Relaxed structures: Zr3NiCu2Al3

In Zr3NiCu2Al3, a fraction x of the Cu atoms was replaced by Li. Every composition used one cell of 18 atoms with 4 of these sites, and the atoms and the lattice relaxed.

Zr3NiCu2Al3 (P-62m), relaxed in PBEsol (VASP):
{"group": "P-62m", "cell": {"a": 6.495, "c": 3.939}, "sites": [["Al", "3g", 0, 0.7559, 0.5], ["Cu", "2d", "1/3", "2/3", 0.5], ["Ni", "1a", 0, 0, 0], ["Zr", "3f", 0, 0.4086, 0]]}

Zr6Ni2LiCu3Al6 (P-6), relaxed in PBEsol (VASP):
{"group": "P-6", "cell": {"a": 6.501, "c": 7.934}, "sites": [["Al", "3j", 0.0054, 0.2434, 0], ["Al", "3k", 0.2443, 0.0006, 0.5], ["Cu", "1c", "1/3", "2/3", 0], ["Cu", "1d", "1/3", "2/3", 0.5], ["Cu", "1f", "2/3", "1/3", 0.5], ["Li", "1e", "2/3", "1/3", 0], ["Ni", "2g", 0, 0, 0.252], ["Zr", "6l", 0.003, 0.5954, 0.2539]]}

Zr3NiLiCuAl3 (P-62c), relaxed in PBEsol (VASP):
{"group": "P-62c", "cell": {"a": 6.512, "c": 7.955}, "sites": [["Al", "6h", 0.0041, 0.2432, 0.25], ["Cu", "2c", "1/3", "2/3", 0.25], ["Li", "2d", "1/3", "2/3", 0.75], ["Ni", "2a", 0, 0, 0], ["Zr", "6g", 0, 0.5951, 0]]}

Zr6Ni2Li3CuAl6 (P-6), relaxed in PBEsol (VASP):
{"group": "P-6", "cell": {"a": 6.525, "c": 8.011}, "sites": [["Al", "3j", 0.4284, 0.0962, 0], ["Al", "3k", 0.4239, 0.0938, 0.5], ["Cu", "1b", 0, 0, 0.5], ["Li", "1a", 0, 0, 0], ["Li", "1c", "1/3", "2/3", 0], ["Li", "1d", "1/3", "2/3", 0.5], ["Ni", "2i", "2/3", "1/3", 0.2519], ["Zr", "6l", 0.0692, 0.738, 0.2553]]}

Zr3NiLi2Al3 (P-62m), relaxed in r2SCAN (VASP):
{"group": "P-62m", "cell": {"a": 6.563, "c": 4.083}, "sites": [["Al", "3g", 0, 0.7639, 0.5], ["Li", "2d", "1/3", "2/3", 0.5], ["Ni", "1a", 0, 0, 0], ["Zr", "3f", 0, 0.4003, 0]]}

Zr3NiLi2Al3 (P-62m), relaxed in PBEsol (VASP):
{"group": "P-62m", "cell": {"a": 6.525, "c": 4.04}, "sites": [["Al", "3g", 0, 0.7618, 0.5], ["Li", "2d", "1/3", "2/3", 0.5], ["Ni", "1a", 0, 0, 0], ["Zr", "3f", 0, 0.4016, 0]]}
